Relaxed structures: CuInS2

One point defect at a time was put into CuInS2: S vacancy (next to 3 Cu and 1 In); S vacancy (next to 1 Cu and 3 In); Cu-on-In antisite. The perfect cell has 28 atoms. Its lattice was held, and the atoms relaxed.

CuInS2 (R3m), relaxed in r2SCAN+rVV10:
{"group": "R3m", "cell": {"a": 3.904, "c": 19.069}, "sites": [["Cu", "3a", 0, 0, 0.0002], ["In", "3a", 0, 0, 0.5193], ["S", "3a", 0, 0, 0.1253], ["S", "3a", 0, 0, 0.6449]]}

A neutral S vacancy (next to 3 Cu and 1 In) in CuInS2 (R3m), 28-atom cell, relaxed in r2SCAN:
{"group": "R3", "cell": {"a": 10.366, "c": 19.171}, "sites": [["Cu", "3a", 0, 0, 0.4267], ["Cu", "9b", 0.0381, 0.6059, 0.7607], ["Cu", "9b", 0.1475, 0.4314, 0.4364], ["In", "3a", 0, 0, 0.0139], ["In", "9b", 0.0551, 0.8114, 0.6082], ["In", "9b", 0.1372, 0.4213, 0.9401], ["S", "3a", 0, 0, 0.5509], ["S", "9b", 0.048, 0.8093, 0.2158], ["S", "9b", 0.049, 0.8175, 0.7347], ["S", "9b", 0.1362, 0.4337, 0.0668], ["S", "9b", 0.157, 0.4455, 0.558]]}

A neutral S vacancy (next to 3 Cu and 1 In) in CuInS2 (R3m), 28-atom cell, relaxed in PBEsol:
{"group": "R3", "cell": {"a": 10.274, "c": 19.052}, "sites": [["Cu", "3a", 0, 0, 0.7131], ["Cu", "9b", 0.0419, 0.6068, 0.0471], ["Cu", "9b", 0.1473, 0.4311, 0.7223], ["In", "3a", 0, 0, 0.302], ["In", "9b", 0.0558, 0.8113, 0.8937], ["In", "9b", 0.1371, 0.4203, 0.2257], ["S", "3a", 0, 0, 0.8351], ["S", "9b", 0.0487, 0.8099, 0.5], ["S", "9b", 0.049, 0.8178, 0.0211], ["S", "9b", 0.1362, 0.4338, 0.3533], ["S", "9b", 0.1606, 0.45, 0.8429]]}

A neutral S vacancy (next to 3 Cu and 1 In) in CuInS2 (R3m), 28-atom cell, relaxed in r2SCAN+rVV10:
{"group": "R3", "cell": {"a": 10.328, "c": 19.069}, "sites": [["Cu", "3a", 0, 0, 0.7119], ["Cu", "9b", 0.0429, 0.6067, 0.0453], ["Cu", "9b", 0.1482, 0.4317, 0.7224], ["In", "3a", 0, 0, 0.3051], ["In", "9b", 0.0554, 0.8111, 0.8934], ["In", "9b", 0.1368, 0.4204, 0.2256], ["S", "3a", 0, 0, 0.8362], ["S", "9b", 0.0483, 0.8101, 0.501], ["S", "9b", 0.0496, 0.8176, 0.0204], ["S", "9b", 0.1357, 0.4335, 0.3528], ["S", "9b", 0.1597, 0.4488, 0.8441]]}

A neutral S vacancy (next to 1 Cu and 3 In) in CuInS2 (R3m), 28-atom cell, relaxed in r2SCAN:
{"group": "R3", "cell": {"a": 10.366, "c": 19.171}, "sites": [["Cu", "3a", 0, 0, 0.9819], ["Cu", "9b", 0.0497, 0.8111, 0.669], ["Cu", "9b", 0.1473, 0.4335, 0.001], ["In", "3a", 0, 0, 0.5187], ["In", "9b", 0.0397, 0.8435, 0.1849], ["In", "9b", 0.1458, 0.4266, 0.5174], ["S", "3a", 0, 0, 0.6454], ["S", "9b", 0.0492, 0.807, 0.3119], ["S", "9b", 0.0534, 0.8066, 0.7949], ["S", "9b", 0.1416, 0.4295, 0.6445], ["S", "9b", 0.1432, 0.4222, 0.1291]]}

A neutral S vacancy (next to 1 Cu and 3 In) in CuInS2 (R3m), 28-atom cell, relaxed in PBEsol:
{"group": "R3", "cell": {"a": 10.274, "c": 19.052}, "sites": [["Cu", "3a", 0, 0, 0.9813], ["Cu", "9b", 0.05, 0.8113, 0.6694], ["Cu", "9b", 0.1468, 0.4327, 0.0023], ["In", "3a", 0, 0, 0.5185], ["In", "9b", 0.0396, 0.844, 0.1852], ["In", "9b", 0.1461, 0.427, 0.5171], ["S", "3a", 0, 0, 0.6462], ["S", "9b", 0.0493, 0.8073, 0.3131], ["S", "9b", 0.0538, 0.8058, 0.793], ["S", "9b", 0.1414, 0.4294, 0.6452], ["S", "9b", 0.1432, 0.4213, 0.1273]]}

A neutral S vacancy (next to 1 Cu and 3 In) in CuInS2 (R3m), 28-atom cell, relaxed in r2SCAN+rVV10:
{"group": "R3", "cell": {"a": 10.328, "c": 19.069}, "sites": [["Cu", "3a", 0, 0, 0.9834], ["Cu", "9b", 0.0496, 0.811, 0.6689], ["Cu", "9b", 0.1475, 0.4339, 0.0009], ["In", "3a", 0, 0, 0.5188], ["In", "9b", 0.0394, 0.8441, 0.184], ["In", "9b", 0.1458, 0.4264, 0.5178], ["S", "3a", 0, 0, 0.6459], ["S", "9b", 0.0491, 0.807, 0.3115], ["S", "9b", 0.0534, 0.8066, 0.7947], ["S", "9b", 0.1415, 0.4296, 0.6454], ["S", "9b", 0.1433, 0.4222, 0.1288]]}

A neutral Cu-on-In antisite in CuInS2 (R3m), 28-atom cell, relaxed in r2SCAN:
{"group": "R3", "cell": {"a": 10.366, "c": 19.171}, "sites": [["Cu", "3a", 0, 0, 0.4288], ["Cu", "3a", 0, 0, 0.9455], ["Cu", "9b", 0.0462, 0.8149, 0.0908], ["Cu", "9b", 0.1432, 0.429, 0.4327], ["In", "9b", 0.0565, 0.8097, 0.6129], ["In", "9b", 0.1376, 0.4199, 0.9463], ["S", "3a", 0, 0, 0.0632], ["S", "3a", 0, 0, 0.5578], ["S", "9b", 0.048, 0.8092, 0.7398], ["S", "9b", 0.0487, 0.8106, 0.2234], ["S", "9b", 0.1423, 0.4278, 0.0733], ["S", "9b", 0.154, 0.4433, 0.5584]]}

A neutral Cu-on-In antisite in CuInS2 (R3m), 28-atom cell, relaxed in PBEsol:
{"group": "R3", "cell": {"a": 10.274, "c": 19.052}, "sites": [["Cu", "3a", 0, 0, 0.2302], ["Cu", "3a", 0, 0, 0.7159], ["Cu", "9b", 0.0464, 0.815, 0.3787], ["Cu", "9b", 0.1433, 0.4292, 0.7193], ["In", "9b", 0.0561, 0.8093, 0.8984], ["In", "9b", 0.1378, 0.4201, 0.2319], ["S", "3a", 0, 0, 0.3481], ["S", "3a", 0, 0, 0.8415], ["S", "9b", 0.0478, 0.8091, 0.0263], ["S", "9b", 0.0489, 0.8111, 0.5065], ["S", "9b", 0.142, 0.4278, 0.3599], ["S", "9b", 0.1561, 0.4459, 0.843]]}

A neutral Cu-on-In antisite in CuInS2 (R3m), 28-atom cell, relaxed in r2SCAN+rVV10:
{"group": "R3", "cell": {"a": 10.328, "c": 19.069}, "sites": [["Cu", "3a", 0, 0, 0.231], ["Cu", "3a", 0, 0, 0.7148], ["Cu", "9b", 0.0461, 0.8148, 0.3769], ["Cu", "9b", 0.1432, 0.4289, 0.7184], ["In", "9b", 0.0565, 0.8096, 0.8985], ["In", "9b", 0.1376, 0.4199, 0.2319], ["S", "3a", 0, 0, 0.349], ["S", "3a", 0, 0, 0.8431], ["S", "9b", 0.0479, 0.8092, 0.0259], ["S", "9b", 0.0488, 0.8108, 0.5085], ["S", "9b", 0.1423, 0.4278, 0.3594], ["S", "9b", 0.1545, 0.4439, 0.8438]]}
